Relaxed structures: Sn5Si3

Biaxial strain was applied to Sn5Si3 in the (0001) plane. Positive strain is tensile. The atoms and the rest of the lattice relaxed, so that the only stress is the imposed one.

Sn5Si3 (P3m1), -1.5% biaxial strain in the (0001) plane, relaxed in PBEsol (GPAW):
{"group": "P3m1", "cell": {"a": 4.232, "c": 14.405}, "sites": [["Si", "1a", 0, 0, 0.0711], ["Si", "1a", 0, 0, 0.9081], ["Si", "1b", "1/3", "2/3", 0.8669], ["Sn", "1a", 0, 0, 0.4097], ["Sn", "1a", 0, 0, 0.6019], ["Sn", "1b", "1/3", "2/3", 0.6863], ["Sn", "1c", "2/3", "1/3", 0.1301], ["Sn", "1c", "2/3", "1/3", 0.3258]]}

Sn5Si3 (P3m1), -0.75% biaxial strain in the (0001) plane, relaxed in PBEsol (GPAW):
{"group": "P3m1", "cell": {"a": 4.265, "c": 14.34}, "sites": [["Si", "1a", 0, 0, 0.0716], ["Si", "1a", 0, 0, 0.9079], ["Si", "1b", "1/3", "2/3", 0.8671], ["Sn", "1a", 0, 0, 0.4091], ["Sn", "1a", 0, 0, 0.6024], ["Sn", "1b", "1/3", "2/3", 0.6855], ["Sn", "1c", "2/3", "1/3", 0.1298], ["Sn", "1c", "2/3", "1/3", 0.3265]]}

Sn5Si3 (P3m1), +0.75% biaxial strain in the (0001) plane, relaxed in PBEsol (GPAW):
{"group": "P3m1", "cell": {"a": 4.329, "c": 14.218}, "sites": [["Si", "1a", 0, 0, 0.0725], ["Si", "1a", 0, 0, 0.9073], ["Si", "1b", "1/3", "2/3", 0.8676], ["Sn", "1a", 0, 0, 0.408], ["Sn", "1a", 0, 0, 0.6034], ["Sn", "1b", "1/3", "2/3", 0.6841], ["Sn", "1c", "2/3", "1/3", 0.1291], ["Sn", "1c", "2/3", "1/3", 0.3279]]}

Sn5Si3 (P3m1), +1.5% biaxial strain in the (0001) plane, relaxed in PBEsol (GPAW):
{"group": "P3m1", "cell": {"a": 4.361, "c": 14.163}, "sites": [["Si", "1a", 0, 0, 0.0729], ["Si", "1a", 0, 0, 0.9071], ["Si", "1b", "1/3", "2/3", 0.8677], ["Sn", "1a", 0, 0, 0.4075], ["Sn", "1a", 0, 0, 0.6039], ["Sn", "1b", "1/3", "2/3", 0.6834], ["Sn", "1c", "2/3", "1/3", 0.1289], ["Sn", "1c", "2/3", "1/3", 0.3286]]}

Sn5Si3 (P3m1), +1.5% biaxial strain in the (0001) plane, other dimensions held, relaxed in PBEsol (GPAW):
{"group": "P3m1", "cell": {"a": 4.361, "c": 14.278}, "sites": [["Si", "1a", 0, 0, 0.0726], ["Si", "1a", 0, 0, 0.9075], ["Si", "1b", "1/3", "2/3", 0.8672], ["Sn", "1a", 0, 0, 0.4078], ["Sn", "1a", 0, 0, 0.6036], ["Sn", "1b", "1/3", "2/3", 0.6835], ["Sn", "1c", "2/3", "1/3", 0.1293], ["Sn", "1c", "2/3", "1/3", 0.3284]]}
